Computed properties of Cs2MoCl3Br3 (R3m)

Cs2MoCl3Br3 was built from K2MoCl3Br3 (R3m; itself made from K2SnCl6 by substitution) by replacing K by Cs.

Method
VASP relaxed the cell in PBE, with PBE PAW potentials (Cl, Br, Mo_sv, Cs_sv), a 450 eV cutoff, Gaussian smearing of 0.1 eV. A copy was also relaxed with the machine-learned potential PET-OMat-S.

Computing times, on virtual CPUs of a shared server
Method | k-points | One run
PBE (VASP) | 6×6×6 | 1.8 min on 6 CPUs
PET-OMat-S | n/a | under 1 s on 1 CPU
One run is the wall time to compute the 9-atom cell from scratch, at fixed geometry with those k-points, plus any analysis of its bands, orbitals and charges, which differs between methods.

The density of states is a broadened average over interpolated bands, and can be 20% or more from the value at the Fermi level itself. PBE often misses the gap of magnetic compounds like this one. The formation energy's elemental references include the Br2 molecule. The spins were started parallel, and another order may lie lower.

Structure
The crystal is trigonal (R3m). Its primitive cell in POSCAR format:
Cs2MoCl3Br3
1.0
6.2424 3.8411 -2.2177
6.2424 0 4.4353
6.2424 -3.8411 -2.2177
Cl Cs Br Mo
3 2 3 1
Direct
0.2193 0.7769 0.7769
0.7769 0.7769 0.2193
0.7769 0.2193 0.7769
0.2488 0.2488 0.2488
0.7484 0.7484 0.7484
0.2344 0.2344 0.7632
0.7632 0.2344 0.2344
0.2344 0.7632 0.2344
0.9977 0.9977 0.9977

Stability
At 0 K, PET-OMat-S finds no imaginary vibration in a supercell of 72 atoms.

Properties
Property | Method and value
Formation energy (eV/atom) | PBE gives −1.379, PET-OMat-S gives −1.485
Spin moment per atom (μB) | PBE gives 0.22
Volume per atom (Å³) | PBE gives 35.45, PET-OMat-S gives 35.67
Bulk modulus (GPa) | PET-OMat-S gives 9
Density of states at E_F (states/eV per atom) | PBE gives 0.75

It has no band gap in PBE, and the states at the Fermi level are mainly Mo d.